Relaxed structures: Pt5Cu4

Films of Pt5Cu4 were cut with (100) or (110) faces. Each has the bulk's composition, and bare surfaces. Indices refer to the conventional cell of the ordered crystal (I4/mmm). On the cubic axes of the simpler crystal in which Cu and Pt aren't told apart, (100) is of the type {110} and (110) is of the type {100}. The in-plane lattice was held at the bulk's, and all atoms relaxed.

Pt5Cu4 (I4/mmm), relaxed in r2SCAN+D3(BJ)-ATM:
{"group": "I4/mmm", "cell": {"a": 8.099, "c": 3.758}, "sites": [["Cu", "8h", 0.167, 0.167, 0.5], ["Pt", "2a", 0, 0, 0], ["Pt", "8i", 0, 0.3281, 0]]}

The (100) surface of Pt5Cu4 (I4/mmm), 8.1 Å film, relaxed in r2SCAN+D3(BJ)-ATM:
18
Lattice="3.758 0 0 0 8.0993 0 0 0 19.8053" pbc="T T F"
Pt 0 0 6.618
Cu 0 2.704 6.702
Cu 0 5.396 6.702
Pt 1.879 4.05 7.793
Pt 1.879 1.395 7.852
Pt 1.879 6.705 7.852
Cu 0 2.689 9.244
Cu 0 5.41 9.244
Pt 0 0 9.331
Pt 1.879 4.05 10.475
Cu 1.879 1.361 10.562
Cu 1.879 6.739 10.562
Pt 0 0 12.012
Pt 0 2.655 11.953
Pt 0 5.444 11.953
Cu 1.879 1.346 13.103
Cu 1.879 6.753 13.103
Pt 1.879 4.05 13.187

The (110) surface of Pt5Cu4 (I4/mmm), 11.4 Å film, relaxed in r2SCAN:
18
Lattice="3.7683 0 0 -1.8841 5.737 0 0 0 22.5147" pbc="T T F"
Cu 0 0 6.538
Pt 1.884 1.918 6.558
Pt 0 3.819 6.558
Pt 1.884 0 8.372
Cu 0 1.903 8.398
Cu 1.884 3.834 8.398
Cu 0 0 10.306
Pt 1.884 1.876 10.274
Pt 0 3.861 10.274
Cu 1.884 0 12.209
Pt 0 1.876 12.241
Pt 1.884 3.861 12.241
Pt 0 0 14.143
Cu 1.884 1.903 14.116
Cu 0 3.834 14.116
Cu 1.884 0 15.976
Pt 0 1.918 15.957
Pt 1.884 3.819 15.957

The (110) surface of Pt5Cu4 (I4/mmm), 11.4 Å film, relaxed in PBEsol:
18
Lattice="3.7468 0 0 -1.8734 5.7067 0 0 0 22.5147" pbc="T T F"
Cu 0 0 6.567
Pt 1.873 1.912 6.58
Pt 0 3.795 6.58
Pt 1.873 0 8.386
Cu 0 1.892 8.413
Cu 1.873 3.815 8.413
Cu 0 0 10.308
Pt 1.873 1.868 10.28
Pt 0 3.839 10.28
Cu 1.873 0 12.207
Pt 0 1.868 12.235
Pt 1.873 3.839 12.235
Pt 0 0 14.128
Cu 1.873 1.892 14.102
Cu 0 3.815 14.102
Cu 1.873 0 15.948
Pt 0 1.912 15.935
Pt 1.873 3.795 15.935

The (110) surface of Pt5Cu4 (I4/mmm), 11.4 Å film, relaxed in r2SCAN+D3(BJ)-ATM:
18
Lattice="3.758 0 0 -1.879 5.7271 0 0 0 22.5147" pbc="T T F"
Cu 0 0 6.545
Pt 1.879 1.912 6.563
Pt 0 3.815 6.563
Pt 1.879 0 8.378
Cu 0 1.901 8.404
Cu 1.879 3.826 8.404
Cu 0 0 10.308
Pt 1.879 1.872 10.275
Pt 0 3.855 10.275
Cu 1.879 0 12.206
Pt 0 1.872 12.24
Pt 1.879 3.855 12.24
Pt 0 0 14.137
Cu 1.879 1.901 14.111
Cu 0 3.826 14.111
Cu 1.879 0 15.969
Pt 0 1.912 15.952
Pt 1.879 3.815 15.952
